Relaxed structures: ScRh

In ScRh, every Sc atom was replaced by Y or Hf. Each began in the structure of ScRh, and the atoms and the lattice relaxed within its symmetry.

YRh (Pm-3m), relaxed in LDA (GPAW):
{"group": "Pm-3m", "cell": {"a": 3.353}, "sites": [["Rh", "1a", 0, 0, 0], ["Y", "1b", 0.5, 0.5, 0.5]]}

HfRh (Pm-3m), unstable to distortion according to a learned potential, relaxed in PBEsol (VASP):
{"group": "Pm-3m", "cell": {"a": 3.225}, "sites": [["Hf", "1b", 0.5, 0.5, 0.5], ["Rh", "1a", 0, 0, 0]]}

HfRh (Pm-3m), unstable to distortion according to a learned potential, relaxed in r2SCAN (GPAW):
{"group": "Pm-3m", "cell": {"a": 3.261}, "sites": [["Hf", "1b", 0.5, 0.5, 0.5], ["Rh", "1a", 0, 0, 0]]}

YRh (Pm-3m), held on the lattice of ScRh, relaxed in PBEsol (VASP):
{"group": "Pm-3m", "cell": {"a": 3.188}, "sites": [["Rh", "1a", 0, 0, 0], ["Y", "1b", 0.5, 0.5, 0.5]]}

YRh (Pm-3m), held on the lattice of ScRh, relaxed in LDA (GPAW):
{"group": "Pm-3m", "cell": {"a": 3.158}, "sites": [["Rh", "1a", 0, 0, 0], ["Y", "1b", 0.5, 0.5, 0.5]]}

YRh (Pm-3m), held on the lattice of ScRh, relaxed in r2SCAN (GPAW):
{"group": "Pm-3m", "cell": {"a": 3.219}, "sites": [["Rh", "1a", 0, 0, 0], ["Y", "1b", 0.5, 0.5, 0.5]]}
